Relaxed structures: CdHgSTe

In CdHgSTe, a fraction x of the Hg atoms was replaced by Mg. Every composition used one cell of 24 atoms with 6 of these sites, and the atoms and the lattice relaxed.

CdHgSTe (P3m1), relaxed in r2SCAN (VASP):
{"group": "P3m1", "cell": {"a": 4.414, "c": 14.418}, "sites": [["Cd", "1a", 0, 0, 0.2761], ["Cd", "1b", "1/3", "2/3", 0.4992], ["Hg", "1a", 0, 0, 0.7257], ["Hg", "1b", "1/3", "2/3", 0.003], ["S", "1a", 0, 0, 0.4523], ["S", "1b", "1/3", "2/3", 0.6763], ["Te", "1a", 0, 0, 0.9236], ["Te", "1b", "1/3", "2/3", 0.1979]]}

Cd6MgHg5S6Te6 (P31m), relaxed in PBEsol (VASP):
{"group": "P31m", "cell": {"a": 7.549, "c": 14.316}, "sites": [["Cd", "1a", 0, 0, 0.5013], ["Cd", "2b", "1/3", "2/3", 0.5003], ["Cd", "3c", 0, 0.3344, 0.7234], ["Hg", "2b", "1/3", "2/3", 0.9991], ["Hg", "3c", 0, 0.3331, 0.2739], ["Mg", "1a", 0, 0, 0.9947], ["S", "1a", 0, 0, 0.3243], ["S", "2b", "1/3", "2/3", 0.3231], ["S", "3c", 0, 0.3337, 0.5476], ["Te", "1a", 0, 0, 0.8019], ["Te", "2b", "1/3", "2/3", 0.8035], ["Te", "3c", 0, 0.3266, 0.0764]]}

Cd2MgHgS2Te2 (Cm), relaxed in PBEsol (VASP):
{"group": "Cm", "cell": {"a": 7.517, "b": 13.031, "c": 14.179, "beta": 90.28}, "sites": [["Cd", "2a", 0.0043, 0, 0.7274], ["Cd", "2a", 0.1695, 0.5, 0.4987], ["Cd", "4b", 0.0005, 0.332, 0.7212], ["Cd", "4b", 0.1637, 0.1646, 0.497], ["Hg", "2a", 0.4942, 0.5, 0.2622], ["Hg", "4b", 0.1753, 0.1723, 0.0029], ["Mg", "2a", 0.1546, 0.5, 0.995], ["Mg", "4b", 0.497, 0.1669, 0.2854], ["S", "2a", 0.0001, 0, 0.5489], ["S", "2a", 0.1573, 0.5, 0.3204], ["S", "4b", 0.1666, 0.1693, 0.3185], ["S", "4b", 0.4991, 0.1671, 0.5433], ["Te", "2a", 0.1659, 0.5, 0.8007], ["Te", "2a", 0.4931, 0.5, 0.067], ["Te", "4b", 0.0077, 0.3378, 0.0857], ["Te", "4b", 0.1706, 0.1683, 0.8049]]}

Cd6Mg5HgS6Te6 (P31m), relaxed in PBEsol (VASP):
{"group": "P31m", "cell": {"a": 7.497, "c": 14.165}, "sites": [["Cd", "1a", 0, 0, 0.7273], ["Cd", "2b", "1/3", "2/3", 0.7219], ["Cd", "3c", 0, 0.6703, 0.4971], ["Hg", "1a", 0, 0, 0.2615], ["Mg", "2b", "1/3", "2/3", 0.2823], ["Mg", "3c", 0, 0.6554, 0.0022], ["S", "1a", 0, 0, 0.5489], ["S", "2b", "1/3", "2/3", 0.5441], ["S", "3c", 0, 0.6612, 0.3186], ["Te", "1a", 0, 0, 0.0657], ["Te", "2b", "1/3", "2/3", 0.0837], ["Te", "3c", 0, 0.6639, 0.8055]]}

CdMgSTe (P3m1), relaxed in r2SCAN (VASP):
{"group": "P3m1", "cell": {"a": 4.348, "c": 14.207}, "sites": [["Cd", "1a", 0, 0, 0.7244], ["Cd", "1c", "2/3", "1/3", 0.4954], ["Mg", "1a", 0, 0, 0.2764], ["Mg", "1c", "2/3", "1/3", 0.0041], ["S", "1a", 0, 0, 0.5448], ["S", "1c", "2/3", "1/3", 0.3154], ["Te", "1a", 0, 0, 0.0788], ["Te", "1c", "2/3", "1/3", 0.8069]]}

CdMgSTe (P3m1), relaxed in PBEsol (VASP):
{"group": "P3m1", "cell": {"a": 4.322, "c": 14.107}, "sites": [["Cd", "1a", 0, 0, 0.2766], ["Cd", "1b", "1/3", "2/3", 0.5043], ["Mg", "1a", 0, 0, 0.7216], ["Mg", "1b", "1/3", "2/3", 0.9967], ["S", "1a", 0, 0, 0.4559], ["S", "1b", "1/3", "2/3", 0.6839], ["Te", "1a", 0, 0, 0.9201], ["Te", "1b", "1/3", "2/3", 0.1948]]}
